Relaxed structures: Ni2O3

In Ni2O3, a fraction x of the Ni atoms was replaced by Co. Every composition used one cell of 10 atoms with 4 of these sites, and the atoms and the lattice relaxed.

Co2O3 (R-3c), relaxed in PBE:
{"group": "R-3c", "cell": {"a": 4.801, "c": 13.021}, "sites": [["Co", "12c", 0, 0, 0.1515], ["O", "18e", 0, 0.3023, 0.25]]}
